Relaxed structures: Sc2ZrZn

The outermost plane of Sc on both faces of a (110) film of Sc2ZrZn was replaced by Al, Y or Er. The film has 16 atoms in its cell. They relaxed, at the in-plane lattice that an earlier step gave it.

A (110) film of Sc2ZrZn, about 9 Å thick (on the ordered crystal's own axes), relaxed in PBEsol:
16
Lattice="7.952 0 0 0 4.5215 0 0 0 19.782" pbc="T T F"
Sc 2.208 2.261 6.507
Sc 5.744 2.261 6.507
Zn 3.976 0 6.571
Zr 0 0 6.748
Sc 2.223 0 8.735
Sc 5.729 0 8.735
Zr 0 2.261 8.68
Zn 3.976 2.261 8.683
Sc 2.223 2.261 11.047
Sc 5.729 2.261 11.047
Zr 0 0 11.102
Zn 3.976 0 11.099
Zr 0 2.261 13.034
Zn 3.976 2.261 13.211
Sc 2.208 0 13.275
Sc 5.744 0 13.275

A (110) film of Sc2ZrZn, about 9 Å thick (on the ordered crystal's own axes), relaxed in r2SCAN:
16
Lattice="7.952 0 0 0 4.5215 0 0 0 19.782" pbc="T T F"
Sc 2.23 2.261 6.43
Sc 5.722 2.261 6.43
Zn 3.976 0 6.515
Zr 0 0 6.648
Zr 0 2.261 8.623
Zn 3.976 2.261 8.645
Sc 2.229 0 8.709
Sc 5.723 0 8.709
Zn 3.976 0 11.137
Sc 2.229 2.261 11.073
Sc 5.723 2.261 11.073
Zr 0 0 11.159
Zr 0 2.261 13.134
Zn 3.976 2.261 13.267
Sc 2.23 0 13.352
Sc 5.722 0 13.352

A (110) film of Sc2ZrZn, about 9 Å thick (on the ordered crystal's own axes), with Al for the outermost Sc, relaxed in PBEsol:
16
Lattice="7.952 0 0 0 4.5215 0 0 0 19.7684" pbc="T T F"
Zr 0 0 6.44
Zn 3.976 0 6.598
Al 2.346 2.261 6.772
Al 5.606 2.261 6.772
Zr 0 2.261 8.403
Sc 2.031 0 8.695
Sc 5.921 0 8.695
Zn 3.976 2.261 8.974
Zn 3.976 0 10.794
Sc 2.031 2.261 11.074
Sc 5.921 2.261 11.074
Zr 0 0 11.366
Al 2.346 0 12.996
Al 5.606 0 12.996
Zn 3.976 2.261 13.171
Zr 0 2.261 13.328

A (110) film of Sc2ZrZn, about 9 Å thick (on the ordered crystal's own axes), with Al for the outermost Sc, relaxed in r2SCAN:
16
Lattice="7.952 0 0 0 4.5215 0 0 0 19.7684" pbc="T T F"
Zr 0 0 6.335
Zn 3.976 0 6.492
Al 2.404 2.261 6.702
Al 5.548 2.261 6.702
Zr 0 2.261 8.322
Sc 2.033 0 8.644
Sc 5.919 0 8.644
Zn 3.976 2.261 8.972
Zn 3.976 0 10.796
Sc 2.033 2.261 11.124
Sc 5.919 2.261 11.124
Zr 0 0 11.446
Al 2.404 0 13.067
Al 5.548 0 13.067
Zn 3.976 2.261 13.276
Zr 0 2.261 13.433

A (110) film of Sc2ZrZn, about 9 Å thick (on the ordered crystal's own axes), with Y for the outermost Sc, relaxed in PBEsol:
16
Lattice="7.952 0 0 0 4.5215 0 0 0 19.7684" pbc="T T F"
Y 2.134 2.261 6.185
Y 5.818 2.261 6.185
Zn 3.976 0 6.557
Zr 0 0 6.845
Zn 3.976 2.261 8.547
Sc 2.264 0 8.746
Sc 5.688 0 8.746
Zr 0 2.261 8.708
Sc 2.264 2.261 11.022
Sc 5.688 2.261 11.022
Zr 0 0 11.06
Zn 3.976 0 11.221
Zr 0 2.261 12.923
Zn 3.976 2.261 13.211
Y 2.134 0 13.583
Y 5.818 0 13.583

A (110) film of Sc2ZrZn, about 9 Å thick (on the ordered crystal's own axes), with Y for the outermost Sc, relaxed in r2SCAN:
16
Lattice="7.952 0 0 0 4.5215 0 0 0 19.7684" pbc="T T F"
Y 2.128 2.261 6.041
Y 5.824 2.261 6.041
Zn 3.976 0 6.506
Zr 0 0 6.804
Zn 3.976 2.261 8.422
Sc 2.297 0 8.735
Sc 5.655 0 8.735
Zr 0 2.261 8.673
Sc 2.297 2.261 11.033
Sc 5.655 2.261 11.033
Zr 0 0 11.096
Zn 3.976 0 11.346
Zr 0 2.261 12.965
Zn 3.976 2.261 13.262
Y 2.128 0 13.728
Y 5.824 0 13.728
